Relaxed structures: LaScTa2O8

Biaxial strain was applied to LaScTa2O8 in the (100) plane. Positive strain is tensile. Indices refer to the conventional cell of the ordered crystal (C2). The atoms and the rest of the lattice relaxed, so that the only stress is the imposed one.

LaScTa2O8 (C2), relaxed in r2SCAN:
{"group": "C2", "cell": {"a": 6.971, "b": 11.011, "c": 5.035, "beta": 129.53}, "sites": [["La", "2b", 0, 0.1327, 0.5], ["O", "4c", 0.1357, 0.7135, 0.3839], ["O", "4c", 0.1771, 0.2971, 0.9359], ["O", "4c", 0.235, 0.4642, 0.4733], ["O", "4c", 0.2365, 0.5295, 0.9561], ["Sc", "2a", 0, 0.8582, 0], ["Ta", "2a", 0, 0.4023, 0], ["Ta", "2b", 0, 0.5981, 0.5]]}

LaScTa2O8 (C2), relaxed in r2SCAN+SOC:
{"group": "C2", "cell": {"a": 6.97, "b": 11.011, "c": 5.034, "beta": 129.55}, "sites": [["La", "2b", 0, 0.1327, 0.5], ["O", "4c", 0.1357, 0.7135, 0.3839], ["O", "4c", 0.1771, 0.2972, 0.9358], ["O", "4c", 0.2351, 0.4641, 0.473], ["O", "4c", 0.2366, 0.5295, 0.9559], ["Sc", "2a", 0, 0.8584, 0], ["Ta", "2a", 0, 0.4022, 0], ["Ta", "2b", 0, 0.5981, 0.5]]}

LaScTa2O8 (C2), -1% biaxial strain in the (100) plane, relaxed in r2SCAN:
{"group": "C2", "cell": {"a": 6.969, "b": 10.901, "c": 4.985, "beta": 128.94}, "sites": [["La", "2b", 0, 0.1326, 0.5], ["O", "4c", 0.136, 0.7149, 0.3826], ["O", "4c", 0.1779, 0.2956, 0.938], ["O", "4c", 0.2337, 0.4643, 0.4746], ["O", "4c", 0.234, 0.5298, 0.9568], ["Sc", "2a", 0, 0.8572, 0], ["Ta", "2a", 0, 0.4025, 0], ["Ta", "2b", 0, 0.5984, 0.5]]}

LaScTa2O8 (C2), -1% biaxial strain in the (100) plane, relaxed in PBEsol:
{"group": "C2", "cell": {"a": 6.926, "b": 10.822, "c": 4.968, "beta": 128.88}, "sites": [["La", "2b", 0, 0.1329, 0.5], ["O", "4c", 0.1365, 0.716, 0.3822], ["O", "4c", 0.1784, 0.2941, 0.9378], ["O", "4c", 0.2342, 0.4652, 0.4767], ["O", "4c", 0.2352, 0.5291, 0.9597], ["Sc", "2a", 0, 0.8572, 0], ["Ta", "2a", 0, 0.4029, 0], ["Ta", "2b", 0, 0.5979, 0.5]]}

LaScTa2O8 (C2), -1% biaxial strain in the (100) plane, relaxed in r2SCAN+SOC:
{"group": "C2", "cell": {"a": 6.968, "b": 10.901, "c": 4.984, "beta": 128.93}, "sites": [["La", "2b", 0, 0.1327, 0.5], ["O", "4c", 0.136, 0.7148, 0.3826], ["O", "4c", 0.1778, 0.2957, 0.9379], ["O", "4c", 0.2336, 0.4642, 0.4744], ["O", "4c", 0.2339, 0.5299, 0.9567], ["Sc", "2a", 0, 0.8572, 0], ["Ta", "2a", 0, 0.4026, 0], ["Ta", "2b", 0, 0.5984, 0.5]]}

LaScTa2O8 (C2), -2% biaxial strain in the (100) plane, relaxed in r2SCAN:
{"group": "C2", "cell": {"a": 6.968, "b": 10.791, "c": 4.935, "beta": 128.37}, "sites": [["La", "2b", 0, 0.1325, 0.5], ["O", "4c", 0.1367, 0.7162, 0.3818], ["O", "4c", 0.1791, 0.294, 0.9407], ["O", "4c", 0.2319, 0.5301, 0.9573], ["O", "4c", 0.2325, 0.4642, 0.4756], ["Sc", "2a", 0, 0.8569, 0], ["Ta", "2a", 0, 0.4025, 0], ["Ta", "2b", 0, 0.599, 0.5]]}

LaScTa2O8 (C2), -2% biaxial strain in the (100) plane, relaxed in PBEsol:
{"group": "C2", "cell": {"a": 6.927, "b": 10.713, "c": 4.918, "beta": 128.34}, "sites": [["La", "2b", 0, 0.1328, 0.5], ["O", "4c", 0.1376, 0.7174, 0.3818], ["O", "4c", 0.18, 0.2925, 0.941], ["O", "4c", 0.2332, 0.4651, 0.4774], ["O", "4c", 0.2334, 0.5293, 0.9598], ["Sc", "2a", 0, 0.8574, 0], ["Ta", "2a", 0, 0.4027, 0], ["Ta", "2b", 0, 0.5986, 0.5]]}

LaScTa2O8 (C2), -2% biaxial strain in the (100) plane, relaxed in r2SCAN+SOC:
{"group": "C2", "cell": {"a": 6.966, "b": 10.791, "c": 4.934, "beta": 128.36}, "sites": [["La", "2b", 0, 0.1326, 0.5], ["O", "4c", 0.1367, 0.7161, 0.3818], ["O", "4c", 0.1791, 0.2941, 0.9406], ["O", "4c", 0.2318, 0.5301, 0.9572], ["O", "4c", 0.2324, 0.4641, 0.4754], ["Sc", "2a", 0, 0.8569, 0], ["Ta", "2a", 0, 0.4025, 0], ["Ta", "2b", 0, 0.5989, 0.5]]}

LaScTa2O8 (C2), -3% biaxial strain in the (100) plane, relaxed in r2SCAN:
{"group": "C2", "cell": {"a": 6.968, "b": 10.681, "c": 4.885, "beta": 127.81}, "sites": [["La", "2b", 0, 0.1324, 0.5], ["O", "4c", 0.1376, 0.7174, 0.3811], ["O", "4c", 0.1807, 0.2925, 0.9439], ["O", "4c", 0.2302, 0.5303, 0.9576], ["O", "4c", 0.2314, 0.464, 0.4763], ["Sc", "2a", 0, 0.8572, 0], ["Ta", "2a", 0, 0.4023, 0], ["Ta", "2b", 0, 0.5997, 0.5]]}

LaScTa2O8 (C2), -3% biaxial strain in the (100) plane, relaxed in PBEsol:
{"group": "C2", "cell": {"a": 6.928, "b": 10.604, "c": 4.868, "beta": 127.81}, "sites": [["La", "2b", 0, 0.1326, 0.5], ["O", "4c", 0.1388, 0.7186, 0.3813], ["O", "4c", 0.1819, 0.2909, 0.9448], ["O", "4c", 0.2318, 0.5295, 0.9599], ["O", "4c", 0.2323, 0.4648, 0.4781], ["Sc", "2a", 0, 0.8579, 0], ["Ta", "2a", 0, 0.4024, 0], ["Ta", "2b", 0, 0.5995, 0.5]]}

LaScTa2O8 (C2), -3% biaxial strain in the (100) plane, relaxed in r2SCAN+SOC:
{"group": "C2", "cell": {"a": 6.966, "b": 10.681, "c": 4.883, "beta": 127.8}, "sites": [["La", "2b", 0, 0.1324, 0.5], ["O", "4c", 0.1376, 0.7173, 0.3811], ["O", "4c", 0.1806, 0.2926, 0.9438], ["O", "4c", 0.2301, 0.5304, 0.9575], ["O", "4c", 0.2313, 0.464, 0.4762], ["Sc", "2a", 0, 0.8572, 0], ["Ta", "2a", 0, 0.4024, 0], ["Ta", "2b", 0, 0.5996, 0.5]]}

LaScTa2O8 (C2), -3% biaxial strain in the (100) plane, other dimensions held, relaxed in r2SCAN:
{"group": "C2", "cell": {"a": 6.888, "b": 10.681, "c": 4.885, "beta": 128.7}, "sites": [["La", "2b", 0, 0.1327, 0.5], ["O", "4c", 0.1395, 0.7181, 0.3846], ["O", "4c", 0.1829, 0.2918, 0.9457], ["O", "4c", 0.235, 0.5281, 0.9585], ["O", "4c", 0.2351, 0.464, 0.4784], ["Sc", "2a", 0, 0.8617, 0], ["Ta", "2a", 0, 0.4008, 0], ["Ta", "2b", 0, 0.6007, 0.5]]}

LaScTa2O8 (C2), -3% biaxial strain in the (100) plane, other dimensions held, relaxed in PBEsol:
{"group": "C2", "cell": {"a": 6.843, "b": 10.604, "c": 4.868, "beta": 128.6}, "sites": [["La", "2b", 0, 0.1329, 0.5], ["O", "4c", 0.1405, 0.7194, 0.3847], ["O", "4c", 0.1842, 0.2901, 0.9467], ["O", "4c", 0.2355, 0.4649, 0.4798], ["O", "4c", 0.2366, 0.5274, 0.9608], ["Sc", "2a", 0, 0.862, 0], ["Ta", "2a", 0, 0.401, 0], ["Ta", "2b", 0, 0.6003, 0.5]]}

LaScTa2O8 (C2), -3% biaxial strain in the (100) plane, other dimensions held, relaxed in r2SCAN+SOC:
{"group": "C2", "cell": {"a": 6.887, "b": 10.681, "c": 4.883, "beta": 128.7}, "sites": [["La", "2b", 0, 0.1327, 0.5], ["O", "4c", 0.1394, 0.7181, 0.3846], ["O", "4c", 0.1828, 0.2919, 0.9456], ["O", "4c", 0.235, 0.5282, 0.9584], ["O", "4c", 0.235, 0.464, 0.4783], ["Sc", "2a", 0, 0.8617, 0], ["Ta", "2a", 0, 0.4008, 0], ["Ta", "2b", 0, 0.6006, 0.5]]}
